Na5H4F (R-3m)

The starting structure is a calculated one from the Alexandria database (agm003655031).

The geometry is from HSE06 (VASP, 520 eV cutoff) under symmetry constraints. Values from r2SCAN (VASP) and the machine-learned potential PET-MAD-S 1.6 follow a separate relaxation.

Computing times, on virtual CPUs of a shared Intel Xeon server
Method | k-points | One run
HSE06 (VASP) | 4×4×4 | 4.4 min on 16 CPUs
r2SCAN (VASP) | 8×8×8 | 8.2 min on 4 CPUs
mBJ (VASP) | 8×8×8 | 6 min on 1 CPU
DD-r2SCANH (VASP) | 4×4×4 | 6.1 min on 12 CPUs
HSE06+BSE (VASP) | 7×7×7 | 56 min on 16 CPUs
PET-MAD-S 1.6 | n/a | under 1 s on 1 CPU
One run is the wall time to compute the 10-atom cell from scratch, at fixed geometry with those k-points, plus any analysis of its bands, orbitals and charges, which differs between methods. One run of DD-r2SCANH (VASP) leaves out the run for its permittivity. Semilocal runs correct the energies, forces and stresses of HSE06 (VASP) for a coarse k-mesh, and a single run's time leaves them out. The time of a method with +BSE in its name includes its semilocal bands and screening, but not the run whose gap it borrows.

The HSE06 k-mesh is coarse, which can put its gap about 0.1 eV off.

Band gap (eV): HSE06 gives 4.75, r2SCAN gives 4.28
Formation energy (eV/atom): HSE06 gives −0.743, r2SCAN gives −0.831, PET-MAD-S 1.6 gives −0.805
Volume per atom (Å³): HSE06 gives 13.55, r2SCAN gives 13.24, PET-MAD-S 1.6 gives 13.22
Bulk modulus (GPa): PET-MAD-S 1.6 gives 24

In HSE06 the gap is indirect; the conduction edge is mainly Na s. mBJ in the program VASP disagrees on the band gap, giving 7.31 eV. The hybrid DD-r2SCANH in the program VASP disagrees on the band gap, giving 6.46 eV. Excitons were added by the Bethe-Salpeter equation (HSE06+BSE, in VASP), on PBEsol bands moved rigidly to the gap of HSE06. In tests, such excitons' binding energies lay up to 35% above those of published calculations. The ions are held still. In a polar crystal their screening weakens the real binding, at times severalfold if it is well under 1 eV. The equation's k-mesh and limited bands can put its refractive index 5% off, or 10% near the absorption edge. HSE06's gap is often 1 to 3 eV too narrow in a wide-gap crystal, and about 1 eV in a thin film, which puts the excitons too low by as much, and an index up to 15% too high. In HSE06+BSE, the lowest direct exciton's binding energy is 0.98 eV, the lowest bright exciton's energy is 4.72 eV and the mean refractive index at 589 nm is 1.91. The binding energy counts from the smallest direct gap, and that exciton is dark or weak.

At 0 K, PET-MAD-S 1.6 finds no imaginary vibration in a supercell of 40 atoms.

The crystal is trigonal (R-3m). Its primitive cell in JSON:
{"lattice_angstrom": [[1.6852, -2.9189, 0.0], [3.3704, 0.0, 0.0], [-1.6852, 0.973, 13.7702]], "species": ["H", "H", "H", "H", "F", "Na", "Na", "Na", "Na", "Na"], "fractional": [[0.101, 0.101, 0.3029], [0.899, 0.899, 0.6971], [0.2997, 0.2997, 0.899], [0.7003, 0.7003, 0.101], [0.5, 0.5, 0.5], [0.0, 0.0, 0.0], [0.1987, 0.1987, 0.5962], [0.8013, 0.8013, 0.4038], [0.4007, 0.4007, 0.2021], [0.5993, 0.5993, 0.7979]]}